Relaxed structures: CdI2

Biaxial strain was applied to a sheet of CdI2 in its plane. Positive strain is tensile. Only the atoms relaxed in the strained cells.

A sheet of CdI2, -3% biaxial strain in its plane, relaxed in PBEsol (VASP):
3
Lattice="4.0933 0 0 -2.0467 3.5449 0 0 0 16.4627" pbc="T T F"
I 2.047 1.182 6.466
Cd 0 0 8.231
I 0 2.363 9.997

A sheet of CdI2, -1.5% biaxial strain in its plane, relaxed in PBEsol (VASP):
3
Lattice="4.1566 0 0 -2.0783 3.5997 0 0 0 16.4627" pbc="T T F"
I 2.078 1.2 6.495
Cd 0 0 8.231
I 0 2.4 9.968
